Computed properties of Nb3CP2 (R32)

Nb3CP2 was built from MoP (P-6m2) by replacing Mo by Ta, then replacing 33.3% of the P by C in an ordered pattern, then replacing Ta by Nb.

We optimised the atoms and lattice with plane-wave PBEsol in our DFT code, keeping the symmetry. For comparison we relaxed it with the machine-learned potential PET-OMat-S and BLYP (VASP).

Computing times, on virtual CPUs of a shared Intel Xeon (Granite Rapids) server
Method | k-points | One run
PBEsol (our DFT code) | 9×9×9 | 78 s on 1 CPU
BLYP (VASP) | 9×9×9 | not given
PET-OMat-S | n/a | under 1 s on 1 CPU
One run is the wall time to compute the 6-atom cell from scratch, at fixed geometry with those k-points, plus any analysis of its bands, orbitals and charges, which differs between methods.

The density of states is a broadened average over interpolated bands, and can be 20% or more from the value at the Fermi level itself. The formation energy's elemental references include diamond-cubic C and orthorhombic P.

data_Nb3CP2
_symmetry_space_group_name_H-M 'R32'
_symmetry_Int_Tables_number 155
_cell_length_a 5.61
_cell_length_b 5.61
_cell_length_c 9.407
_cell_angle_alpha 90
_cell_angle_beta 90
_cell_angle_gamma 120
loop_
_atom_site_label
_atom_site_fract_x
_atom_site_fract_y
_atom_site_fract_z
C1 0 0 0
P1 0 0 0.3453
Nb1 0 0.6411 0.5

Property | PBEsol | PET-OMat-S | BLYP
Formation energy (eV/atom) | −0.625 | −0.549 | −0.467
Volume per atom (Å³) | 14.24 | 14.81 | 15.51
Bulk modulus (GPa) | 215 | 199 | n/a
Density of states at E_F (states/eV per atom) | 0.68 | n/a | 0.73
Shear modulus (GPa) | 97 | 100 | n/a
Highest phonon at Γ (cm⁻¹) | 419 | 398 | n/a

It has no band gap in PBEsol, and the states at the Fermi level are mainly Nb d.

At 0 K, PBEsol finds no imaginary vibration at the zone centre.